Relaxed structures: SiWO5

Hydrostatic pressure was applied to SiWO5. The atoms and the lattice relaxed at each pressure.

SiWO5 (I4mm), at 1.5 GPa, relaxed in PBE (VASP):
{"group": "I4mm", "cell": {"a": 4.944, "c": 8.553}, "sites": [["O", "2a", 0, 0, 0.9925], ["O", "8c", 0.2399, 0.2399, 0.7524], ["Si", "2a", 0, 0, 0.7946], ["W", "2a", 0, 0, 0.2035]]}

SiWO5 (I4mm), at 3 GPa, relaxed in PBE (VASP):
{"group": "I4mm", "cell": {"a": 4.937, "c": 8.498}, "sites": [["O", "2a", 0, 0, 0.9924], ["O", "8c", 0.2397, 0.2397, 0.7524], ["Si", "2a", 0, 0, 0.794], ["W", "2a", 0, 0, 0.2041]]}

SiWO5 (I4mm), at 6 GPa, relaxed in PBE (VASP):
{"group": "I4mm", "cell": {"a": 4.923, "c": 8.389}, "sites": [["O", "2a", 0, 0, 0.9923], ["O", "8c", 0.2394, 0.2394, 0.7524], ["Si", "2a", 0, 0, 0.7928], ["W", "2a", 0, 0, 0.2054]]}
